Relaxed structures: NaAuO2

One point defect at a time was put into NaAuO2: Au vacancy; O interstitial. The perfect cell has 48 atoms. Its lattice was held, and the atoms relaxed.

NaAuO2 (Cmcm), relaxed in r2SCAN:
{"group": "Cmcm", "cell": {"a": 3.548, "b": 11.238, "c": 5.885}, "sites": [["Au", "4c", 0, 0.4966, 0.75], ["Na", "4c", 0, 0.2163, 0.75], ["O", "8f", 0, 0.3786, 0.0069]]}

NaAuO2 (Cmcm), relaxed in r2SCAN+D3(BJ)-ATM:
{"group": "Cmcm", "cell": {"a": 3.485, "b": 11.209, "c": 5.874}, "sites": [["Au", "4c", 0, 0.4965, 0.25], ["Na", "4c", 0, 0.217, 0.25], ["O", "8f", 0, 0.3783, 0.5071]]}

A neutral Au vacancy in NaAuO2 (Cmcm), 48-atom cell, spin-polarized, relaxed in r2SCAN:
{"group": "Imm2", "cell": {"a": 10.644, "b": 11.77, "c": 11.238}, "sites": [["Au", "2a", 0, 0, 0.1669], ["Au", "4c", 0.1664, 0, 0.6629], ["Au", "4c", 0.1671, 0.5, 0.663], ["Au", "4d", 0, 0.2573, 0.1711], ["Au", "8e", 0.1676, 0.2502, 0.6695], ["Na", "2a", 0, 0, 0.8851], ["Na", "2b", 0, 0.5, 0.9019], ["Na", "4c", 0.1502, 0.5, 0.367], ["Na", "4c", 0.1693, 0, 0.3839], ["Na", "4d", 0, 0.244, 0.4549], ["Na", "8e", 0.1672, 0.2473, 0.9484], ["O", "4d", 0, 0.1242, 0.2877], ["O", "4d", 0, 0.1286, 0.0513], ["O", "4d", 0, 0.3564, 0.0379], ["O", "4d", 0, 0.3658, 0.2964], ["O", "8e", 0.1666, 0.1283, 0.5452], ["O", "8e", 0.1676, 0.1215, 0.787], ["O", "8e", 0.1677, 0.372, 0.5452], ["O", "8e", 0.1686, 0.3783, 0.7873]]}

A neutral Au vacancy in NaAuO2 (Cmcm), 48-atom cell, spin-polarized, relaxed in PBEsol:
{"group": "Imm2", "cell": {"a": 10.835, "b": 11.765, "c": 11.213}, "sites": [["Au", "2a", 0, 0, 0.1677], ["Au", "4c", 0.1639, 0, 0.6632], ["Au", "4c", 0.1681, 0.5, 0.6631], ["Au", "4d", 0, 0.2568, 0.1713], ["Au", "8e", 0.1673, 0.2502, 0.6694], ["Na", "2a", 0, 0, 0.885], ["Na", "2b", 0, 0.5, 0.9044], ["Na", "4c", 0.1477, 0.5, 0.3613], ["Na", "4c", 0.1689, 0, 0.3831], ["Na", "4d", 0, 0.2451, 0.4554], ["Na", "8e", 0.1658, 0.2471, 0.9501], ["O", "4d", 0, 0.1243, 0.2879], ["O", "4d", 0, 0.1277, 0.0521], ["O", "4d", 0, 0.3546, 0.037], ["O", "4d", 0, 0.3658, 0.2965], ["O", "8e", 0.1648, 0.1281, 0.5459], ["O", "8e", 0.1657, 0.1217, 0.7865], ["O", "8e", 0.1688, 0.3722, 0.5459], ["O", "8e", 0.1696, 0.3781, 0.7867]]}

A neutral Au vacancy in NaAuO2 (Cmcm), 48-atom cell, spin-polarized, relaxed in r2SCAN+D3(BJ)-ATM:
{"group": "Imm2", "cell": {"a": 10.456, "b": 11.748, "c": 11.209}, "sites": [["Au", "2a", 0, 0, 0.1665], ["Au", "4c", 0.1665, 0.5, 0.6628], ["Au", "4c", 0.1674, 0, 0.6629], ["Au", "4d", 0, 0.2575, 0.171], ["Au", "8e", 0.1676, 0.2502, 0.6695], ["Na", "2a", 0, 0, 0.8857], ["Na", "2b", 0, 0.5, 0.9019], ["Na", "4c", 0.151, 0.5, 0.3692], ["Na", "4c", 0.1688, 0, 0.3843], ["Na", "4d", 0, 0.2432, 0.4541], ["Na", "8e", 0.1674, 0.2485, 0.9477], ["O", "4d", 0, 0.1237, 0.288], ["O", "4d", 0, 0.1293, 0.0508], ["O", "4d", 0, 0.3576, 0.0378], ["O", "4d", 0, 0.3656, 0.2966], ["O", "8e", 0.1669, 0.1282, 0.5449], ["O", "8e", 0.1673, 0.3719, 0.5446], ["O", "8e", 0.1681, 0.3785, 0.7876], ["O", "8e", 0.1685, 0.1215, 0.7875]]}

A neutral O interstitial in NaAuO2 (Cmcm), 48-atom cell, relaxed in r2SCAN:
49
Lattice="-5.3222 -5.619 -5.8852 5.3222 5.619 -5.8852 5.3222 -5.619 5.8852" pbc="T T T"
O 2.01 1.24 -8.969
O 1.79 -1.688 -8.452
Au 1.779 -0.012 -7.396
Na -0.076 -2.478 -7.244
Na 3.659 -2.48 -7.233
O 1.657 1.432 -6
O -3.747 -4.174 -5.929
O 1.621 -1.319 -5.893
O 5.231 -1.332 -5.884
O -0.04 -4.235 -5.795
O 3.509 -4.247 -5.763
O 5.14 1.389 -5.785
Au -3.235 -5.634 -4.66
Au 1.593 0.096 -4.502
Au 0.142 -5.609 -4.353
Na 5.412 -3.196 -4.379
Na 1.849 -3.118 -4.382
Au 5.157 -0.025 -4.362
Na 3.388 2.482 -4.383
Au 3.634 -5.633 -4.33
Na -1.645 -3.129 -4.312
O -2.569 -7.151 -3.607
O 1.542 1.526 -3.088
O 1.609 -1.238 -3.018
O 0.187 -4.204 -2.92
O 3.694 -4.229 -2.902
O 5.217 -1.355 -2.851
O 5.113 1.364 -2.929
O 3.733 -6.952 -2.821
O 0.291 -6.908 -2.838
Au 1.612 0.163 -1.608
Na 1.837 -7.993 -1.46
Na 3.517 -2.407 -1.464
Na 7.039 -2.42 -1.505
Au 3.589 -5.556 -1.392
Au 0.044 -5.537 -1.415
Na -0.05 -2.389 -1.446
Au 8.797 0.041 -1.385
Au 5.245 0.05 -1.415
O 1.823 -1.305 -0.281
O 3.477 -6.963 0.03
O 5.364 -1.326 0.03
O 3.421 -4.239 0.117
O 8.897 -1.345 0.053
Na 1.582 -3.261 1.365
Au 3.438 -5.644 1.55
Na 5.054 -3.063 1.573
O 3.398 -4.266 2.992
O 3.45 -6.976 3.062

A neutral O interstitial in NaAuO2 (Cmcm), 48-atom cell, relaxed in PBEsol:
49
Lattice="-5.4174 -5.6065 -5.8825 5.4174 5.6065 -5.8825 5.4174 -5.6065 5.8825" pbc="T T T"
O 2.086 1.224 -9.014
O 1.908 -1.686 -8.477
Au 1.891 -0.012 -7.434
Na 3.749 -2.467 -7.18
Na -0.026 -2.45 -7.24
O -3.845 -4.175 -5.966
O 1.763 1.428 -6.042
O 1.722 -1.309 -5.926
O 5.342 -1.322 -5.851
O -0.038 -4.224 -5.771
O 5.255 1.381 -5.759
O 3.557 -4.244 -5.746
Au -3.289 -5.629 -4.711
Au 1.611 0.107 -4.545
Na 5.535 -3.214 -4.368
Na 1.884 -3.118 -4.383
Na 3.435 2.459 -4.385
Au 0.147 -5.592 -4.328
Au 3.701 -5.62 -4.312
Na -1.645 -3.132 -4.286
Au 5.234 -0.022 -4.334
O -2.602 -7.141 -3.676
O 1.541 -1.222 -3.068
O 1.497 1.523 -3.124
O 0.211 -4.2 -2.89
O 3.789 -4.227 -2.883
O 5.159 1.359 -2.9
O 0.297 -6.887 -2.815
O 3.825 -6.934 -2.809
O 5.256 -1.345 -2.825
Au 1.579 0.162 -1.65
Na 1.904 -7.965 -1.47
Na 3.55 -2.392 -1.463
Na 7.123 -2.384 -1.495
Au 0.061 -5.526 -1.388
Au 3.685 -5.548 -1.377
Na -0.092 -2.372 -1.431
Au 8.925 0.04 -1.369
Au 5.308 0.054 -1.389
O 1.823 -1.304 -0.331
O 3.574 -6.947 0.046
O 3.516 -4.238 0.13
O 5.45 -1.314 0.056
O 9.038 -1.335 0.071
Na 1.622 -3.287 1.345
Au 3.498 -5.635 1.564
Na 5.096 -3.049 1.608
O 3.416 -4.263 3.006
O 3.465 -6.956 3.076

A neutral O interstitial in NaAuO2 (Cmcm), 48-atom cell, relaxed in r2SCAN+D3(BJ)-ATM:
49
Lattice="-5.2281 -5.6046 -5.8741 5.2281 5.6046 -5.8741 5.2281 -5.6046 5.8741" pbc="T T T"
O 1.98 1.243 -8.939
O 1.761 -1.685 -8.427
Au 1.748 -0.011 -7.37
Na -0.071 -2.482 -7.228
Na 3.612 -2.486 -7.225
O 1.616 1.43 -5.972
O -3.677 -4.156 -5.907
O 1.595 -1.322 -5.872
O 5.145 -1.332 -5.877
O -0.039 -4.222 -5.786
O 3.447 -4.233 -5.759
O 5.034 1.388 -5.78
Au -3.171 -5.617 -4.639
Au 1.557 0.091 -4.481
Na 5.323 -3.173 -4.364
Na 1.831 -3.103 -4.37
Au 5.056 -0.025 -4.359
Na 3.311 2.487 -4.376
Au 0.155 -5.596 -4.35
Au 3.584 -5.62 -4.33
Na -1.612 -3.112 -4.312
O -2.504 -7.134 -3.59
O 1.501 1.522 -3.071
O 1.577 -1.243 -2.997
O 0.198 -4.19 -2.92
O 3.644 -4.213 -2.906
O 5.003 1.366 -2.928
O 0.313 -6.893 -2.836
O 3.691 -6.937 -2.822
O 5.118 -1.354 -2.849
Au 1.58 0.162 -1.593
Na 1.817 -7.983 -1.453
Na 3.449 -2.41 -1.464
Na 6.909 -2.428 -1.503
Au 0.051 -5.522 -1.417
Au 3.532 -5.539 -1.398
Na -0.054 -2.392 -1.448
Au 8.63 0.041 -1.39
Au 5.148 0.051 -1.417
O 1.79 -1.306 -0.266
O 3.417 -6.948 0.022
O 5.277 -1.328 0.023
O 8.745 -1.346 0.044
O 3.347 -4.223 0.109
Na 1.533 -3.233 1.369
Au 3.362 -5.629 1.539
Na 4.95 -3.047 1.564
O 3.374 -6.961 3.048
O 3.31 -4.251 2.979
